Relaxed structures: PtAgCu6

In PtAgCu6, every Cu atom was replaced by Ru or Ir. Each began in the structure of PtAgCu6, and the atoms and the lattice relaxed within its symmetry.

PtAgCu6 (P4/mmm), relaxed in PBEsol (our DFT code):
{"group": "P4/mmm", "cell": {"a": 3.698, "c": 7.316}, "sites": [["Ag", "1b", 0, 0, 0.5], ["Cu", "1c", 0.5, 0.5, 0], ["Cu", "1d", 0.5, 0.5, 0.5], ["Cu", "4i", 0, 0.5, 0.2463], ["Pt", "1a", 0, 0, 0]]}

PtAgCu6 (P4/mmm), relaxed in BEEF-vdW (VASP):
{"group": "P4/mmm", "cell": {"a": 3.799, "c": 7.525}, "sites": [["Ag", "1b", 0, 0, 0.5], ["Cu", "1c", 0.5, 0.5, 0], ["Cu", "1d", 0.5, 0.5, 0.5], ["Cu", "4i", 0, 0.5, 0.2447], ["Pt", "1a", 0, 0, 0]]}

PtAgCu6 (P4/mmm), relaxed in r2SCAN+SOC (our DFT code):
{"group": "P4/mmm", "cell": {"a": 3.716, "c": 7.356}, "sites": [["Ag", "1b", 0, 0, 0.5], ["Cu", "1c", 0.5, 0.5, 0], ["Cu", "1d", 0.5, 0.5, 0.5], ["Cu", "4i", 0, 0.5, 0.2457], ["Pt", "1a", 0, 0, 0]]}

PtAgCu6 (P4/mmm), relaxed in HSE06 (our DFT code):
{"group": "P4/mmm", "cell": {"a": 3.772, "c": 7.384}, "sites": [["Ag", "1b", 0, 0, 0.5], ["Cu", "1c", 0.5, 0.5, 0], ["Cu", "1d", 0.5, 0.5, 0.5], ["Cu", "4i", 0, 0.5, 0.2443], ["Pt", "1a", 0, 0, 0]]}

PtAgRu6 (P4/mmm), relaxed in PBEsol (our DFT code):
{"group": "P4/mmm", "cell": {"a": 3.811, "c": 7.649}, "sites": [["Ag", "1b", 0, 0, 0.5], ["Pt", "1a", 0, 0, 0], ["Ru", "1c", 0.5, 0.5, 0], ["Ru", "1d", 0.5, 0.5, 0.5], ["Ru", "4i", 0, 0.5, 0.2448]]}

PtAgRu6 (P4/mmm), relaxed in BEEF-vdW (VASP):
{"group": "P4/mmm", "cell": {"a": 3.875, "c": 7.777}, "sites": [["Ag", "1b", 0, 0, 0.5], ["Pt", "1a", 0, 0, 0], ["Ru", "1c", 0.5, 0.5, 0], ["Ru", "1d", 0.5, 0.5, 0.5], ["Ru", "4i", 0, 0.5, 0.2441]]}

PtAgRu6 (P4/mmm), relaxed in r2SCAN+SOC (our DFT code):
{"group": "P4/mmm", "cell": {"a": 3.83, "c": 7.689}, "sites": [["Ag", "1b", 0, 0, 0.5], ["Pt", "1a", 0, 0, 0], ["Ru", "1c", 0.5, 0.5, 0], ["Ru", "1d", 0.5, 0.5, 0.5], ["Ru", "4i", 0, 0.5, 0.2444]]}

PtAgRu6 (P4/mmm), relaxed in HSE06 (our DFT code):
{"group": "P4/mmm", "cell": {"a": 3.808, "c": 7.641}, "sites": [["Ag", "1b", 0, 0, 0.5], ["Pt", "1a", 0, 0, 0], ["Ru", "1c", 0.5, 0.5, 0], ["Ru", "1d", 0.5, 0.5, 0.5], ["Ru", "4i", 0, 0.5, 0.244]]}

PtAgIr6 (P4/mmm), relaxed in PBEsol (our DFT code):
{"group": "P4/mmm", "cell": {"a": 3.872, "c": 7.71}, "sites": [["Ag", "1b", 0, 0, 0.5], ["Ir", "1c", 0.5, 0.5, 0], ["Ir", "1d", 0.5, 0.5, 0.5], ["Ir", "4i", 0, 0.5, 0.2454], ["Pt", "1a", 0, 0, 0]]}

PtAgIr6 (P4/mmm), relaxed in BEEF-vdW (VASP):
{"group": "P4/mmm", "cell": {"a": 3.936, "c": 7.83}, "sites": [["Ag", "1b", 0, 0, 0.5], ["Ir", "1c", 0.5, 0.5, 0], ["Ir", "1d", 0.5, 0.5, 0.5], ["Ir", "4i", 0, 0.5, 0.2449], ["Pt", "1a", 0, 0, 0]]}

PtAgIr6 (P4/mmm), relaxed in r2SCAN+SOC (our DFT code):
{"group": "P4/mmm", "cell": {"a": 3.891, "c": 7.759}, "sites": [["Ag", "1b", 0, 0, 0.5], ["Ir", "1c", 0.5, 0.5, 0], ["Ir", "1d", 0.5, 0.5, 0.5], ["Ir", "4i", 0, 0.5, 0.2451], ["Pt", "1a", 0, 0, 0]]}

PtAgIr6 (P4/mmm), relaxed in HSE06 (our DFT code):
{"group": "P4/mmm", "cell": {"a": 3.879, "c": 7.686}, "sites": [["Ag", "1b", 0, 0, 0.5], ["Ir", "1c", 0.5, 0.5, 0], ["Ir", "1d", 0.5, 0.5, 0.5], ["Ir", "4i", 0, 0.5, 0.2441], ["Pt", "1a", 0, 0, 0]]}

PtAgRu6 (P4/mmm), held on the lattice of PtAgCu6, relaxed in r2SCAN (our DFT code):
{"group": "P4/mmm", "cell": {"a": 3.718, "c": 7.351}, "sites": [["Ag", "1b", 0, 0, 0.5], ["Pt", "1a", 0, 0, 0], ["Ru", "1c", 0.5, 0.5, 0], ["Ru", "1d", 0.5, 0.5, 0.5], ["Ru", "4i", 0, 0.5, 0.2468]]}

PtAgRu6 (P4/mmm), held on the lattice of PtAgCu6, relaxed in PBEsol (our DFT code):
{"group": "P4/mmm", "cell": {"a": 3.698, "c": 7.316}, "sites": [["Ag", "1b", 0, 0, 0.5], ["Pt", "1a", 0, 0, 0], ["Ru", "1c", 0.5, 0.5, 0], ["Ru", "1d", 0.5, 0.5, 0.5], ["Ru", "4i", 0, 0.5, 0.247]]}

PtAgRu6 (P4/mmm), held on the lattice of PtAgCu6, relaxed in BEEF-vdW (VASP):
{"group": "P4/mmm", "cell": {"a": 3.798, "c": 7.527}, "sites": [["Ag", "1b", 0, 0, 0.5], ["Pt", "1a", 0, 0, 0], ["Ru", "1c", 0.5, 0.5, 0], ["Ru", "1d", 0.5, 0.5, 0.5], ["Ru", "4i", 0, 0.5, 0.2459]]}

PtAgRu6 (P4/mmm), held on the lattice of PtAgCu6, relaxed in r2SCAN+SOC (our DFT code):
{"group": "P4/mmm", "cell": {"a": 3.716, "c": 7.356}, "sites": [["Ag", "1b", 0, 0, 0.5], ["Pt", "1a", 0, 0, 0], ["Ru", "1c", 0.5, 0.5, 0], ["Ru", "1d", 0.5, 0.5, 0.5], ["Ru", "4i", 0, 0.5, 0.2467]]}

PtAgRu6 (P4/mmm), held on the lattice of PtAgCu6, relaxed in HSE06 (our DFT code):
{"group": "P4/mmm", "cell": {"a": 3.772, "c": 7.385}, "sites": [["Ag", "1b", 0, 0, 0.5], ["Pt", "1a", 0, 0, 0], ["Ru", "1c", 0.5, 0.5, 0], ["Ru", "1d", 0.5, 0.5, 0.5], ["Ru", "4i", 0, 0.5, 0.2456]]}
